Crystal record: HfTaPt4 (Pmmm)

This crystal was built from NbMoPt4 (Pmmm) by replacing Nb by Hf, then replacing Mo by Ta.

The DFT code relaxed the cell in PBEsol, with the DFT code's soft PAW datasets, plane waves to 420 eV, Gaussian smearing of 0.1 eV. A copy was also relaxed with the hybrid HSE06, the machine-learned potential PET-OMat-S and r2SCAN.

Computing times, on virtual CPUs of a shared AMD EPYC server
Method | k-points | One run
PBEsol | 14×10×5 | 62 s on 1 CPU
r2SCAN | 14×10×5 | 49 s on 1 CPU
HSE06 | 11×8×4 | 49 s on 6 CPUs
PET-OMat-S | n/a | under 1 s on 1 CPU
One run is the wall time to compute the 6-atom cell from scratch, at fixed geometry with those k-points, plus any analysis of its bands, orbitals and charges, which differs between methods.

The cell's proportions changed by 35% as it relaxed. The relaxed crystal lies within 0.1 Å of the higher symmetry P4/mmm. In a test of crystals so near a higher symmetry, about one in twenty had stopped over 1 meV per atom short of its minimum. HSE06 tends to make a metal's bands too wide and its moments too large, so a GGA is often nearer to measurement. The density of states is a broadened average over interpolated bands, and can be 20% or more from the value at the Fermi level itself.

Formation energy (eV/atom): PBEsol gives −0.889, HSE06 gives −1.079, PET-OMat-S gives −0.917, r2SCAN gives −0.968
Volume per atom (Å³): PBEsol gives 16.36, HSE06 gives 16.56, PET-OMat-S gives 16.87, r2SCAN gives 16.63
Bulk modulus (GPa): PBEsol gives 246, PET-OMat-S gives 215, r2SCAN gives 239
Density of states at E_F (states/eV per atom): PBEsol gives 0.31, HSE06 gives 0.23, r2SCAN gives 0.27
Shear modulus (GPa): PBEsol gives 81, PET-OMat-S gives 66, r2SCAN gives 81
Debye temperature from elasticity (K): PBEsol gives 270, PET-OMat-S gives 246, r2SCAN gives 271
Highest phonon at Γ (cm⁻¹): PBEsol gives 178, HSE06 gives 184, PET-OMat-S gives 169, r2SCAN gives 179

It has no band gap in PBEsol. It has none in HSE06 either.

At 0 K, PBEsol finds no imaginary vibration at the zone centre.

Orthorhombic, Pmmm (No. 47), with a = 3.384 Å, b = 3.405 Å, c = 8.519 Å
Hf 1a (0, 0, 0)
Ta 1h (1/2, 1/2, 1/2)
Pt 2q (0, 0, 0.342), 2t (1/2, 1/2, 0.165)